Relaxed structures: AlN

One point defect at a time was put into AlN: N-on-Al antisite; N interstitial; O interstitial. The perfect cell has 36 atoms. Its lattice was held, and the atoms relaxed.

A neutral N-on-Al antisite in AlN (P63mc), 36-atom cell, relaxed in PBEsol (VASP):
{"group": "R3m", "cell": {"a": 9.341, "c": 14.951}, "sites": [["Al", "3a", 0, 0, 0.3883], ["Al", "3a", 0, 0, 0.7237], ["Al", "9b", 0.2171, 0.4343, 0.5576], ["Al", "9b", 0.2189, 0.1095, 0.219], ["Al", "9b", 0.2221, 0.1111, 0.5559], ["Al", "18c", 0.0014, 0.3346, 0.0563], ["N", "3a", 0, 0, 0.0324], ["N", "3a", 0, 0, 0.2613], ["N", "3a", 0, 0, 0.5967], ["N", "3a", 0, 0, 0.9428], ["N", "9b", 0.2147, 0.4293, 0.7609], ["N", "9b", 0.2205, 0.1102, 0.4292], ["N", "9b", 0.2213, 0.1106, 0.765], ["N", "18c", 0.0005, 0.3315, 0.2624]]}
